Relaxed structures: ZrTiNbN3

Biaxial strain was applied to ZrTiNbN3 in the (001) plane. Positive strain is tensile. The atoms and the rest of the lattice relaxed, so that the only stress is the imposed one.

ZrTiNbN3 (I4mm), -1% biaxial strain in the (001) plane, relaxed in PBE (Quantum ESPRESSO):
{"group": "I4mm", "cell": {"a": 3.105, "c": 13.399}, "sites": [["N", "2a", 0, 0, 0.1689], ["N", "2a", 0, 0, 0.4974], ["N", "2a", 0, 0, 0.8342], ["Nb", "2a", 0, 0, 0.6743], ["Ti", "2a", 0, 0, 0.3265], ["Zr", "2a", 0, 0, 0.9987]]}

ZrTiNbN3 (I4mm), -0.5% biaxial strain in the (001) plane, relaxed in PBE (Quantum ESPRESSO):
{"group": "I4mm", "cell": {"a": 3.121, "c": 13.366}, "sites": [["N", "2a", 0, 0, 0.1691], ["N", "2a", 0, 0, 0.4973], ["N", "2a", 0, 0, 0.8341], ["Nb", "2a", 0, 0, 0.674], ["Ti", "2a", 0, 0, 0.3267], ["Zr", "2a", 0, 0, 0.9988]]}

ZrTiNbN3 (I4mm), +0.5% biaxial strain in the (001) plane, relaxed in PBE (Quantum ESPRESSO):
{"group": "I4mm", "cell": {"a": 3.152, "c": 13.306}, "sites": [["N", "2a", 0, 0, 0.1693], ["N", "2a", 0, 0, 0.4971], ["N", "2a", 0, 0, 0.8339], ["Nb", "2a", 0, 0, 0.6737], ["Ti", "2a", 0, 0, 0.327], ["Zr", "2a", 0, 0, 0.9989]]}

ZrTiNbN3 (I4mm), +1% biaxial strain in the (001) plane, relaxed in PBE (Quantum ESPRESSO):
{"group": "I4mm", "cell": {"a": 3.168, "c": 13.271}, "sites": [["N", "2a", 0, 0, 0.1695], ["N", "2a", 0, 0, 0.497], ["N", "2a", 0, 0, 0.8339], ["Nb", "2a", 0, 0, 0.6735], ["Ti", "2a", 0, 0, 0.3272], ["Zr", "2a", 0, 0, 0.999]]}

ZrTiNbN3 (I4mm), +1% biaxial strain in the (001) plane, other dimensions held, relaxed in PBE (Quantum ESPRESSO):
{"group": "I4mm", "cell": {"a": 3.168, "c": 13.334}, "sites": [["N", "2a", 0, 0, 0.1692], ["N", "2a", 0, 0, 0.4973], ["N", "2a", 0, 0, 0.8341], ["Nb", "2a", 0, 0, 0.674], ["Ti", "2a", 0, 0, 0.3267], ["Zr", "2a", 0, 0, 0.9988]]}
